Orthorhombic La3ThZn2 from first principles

La3ThZn2 was derived from Th2Zn (I4/mcm) by replacing 75% of the Th by La in an ordered pattern.

Method
The DFT code relaxed the cell in r2SCAN, with the DFT code's soft PAW datasets, plane waves to 500 eV, Gaussian smearing of 0.1 eV. A copy was also relaxed with PBEsol and the machine-learned potential PET-MAD-S 1.6.

Computing times, on virtual CPUs of a shared Intel Xeon (Granite Rapids) server
Method | k-points | One run
r2SCAN | 7×7×7 | 3.1 min on 2 CPUs
PBEsol | 7×7×7 | 2.2 min on 1 CPU
PET-MAD-S 1.6 | n/a | under 1 s on 1 CPU
One run is the wall time to compute the 6-atom cell from scratch, at fixed geometry with those k-points, plus any analysis of its bands, orbitals and charges, which differs between methods.

The density of states is a broadened average over interpolated bands, and can be 20% or more from the value at the Fermi level itself.

Properties
Property | r2SCAN | PBEsol | PET-MAD-S 1.6
Formation energy (eV/atom) | −0.158 | −0.129 | −0.198
Volume per atom (Å³) | 27.99 | 26.54 | 28.35
Bulk modulus (GPa) | n/a | 51 | 33
Density of states within 0.4 eV of E_F (states/eV per atom) | 1.08 | 1.15 | n/a
Shear modulus (GPa) | n/a | 20 | 10
Debye temperature from elasticity (K) | n/a | 175 | 127

It has no band gap in r2SCAN, and the states at the Fermi level are mainly La d and Th d.

Stability
At 0 K, r2SCAN finds no imaginary vibration at the zone centre. Its r2SCAN energy of mixing from Th2Zn and La2Zn in the I4/mcm structure is +26 meV/atom.

Structure
The crystal is orthorhombic, Fmm2 (No. 42), with a = 5.149 Å, b = 11.415 Å, c = 11.429 Å. Its sites are Zn 8b (1/4, 1/4, 0.2521); La 8c (0, 0.3463, 0.4985), 4a (0, 0, 0.6548); Th 4a (0, 0, 0.3439).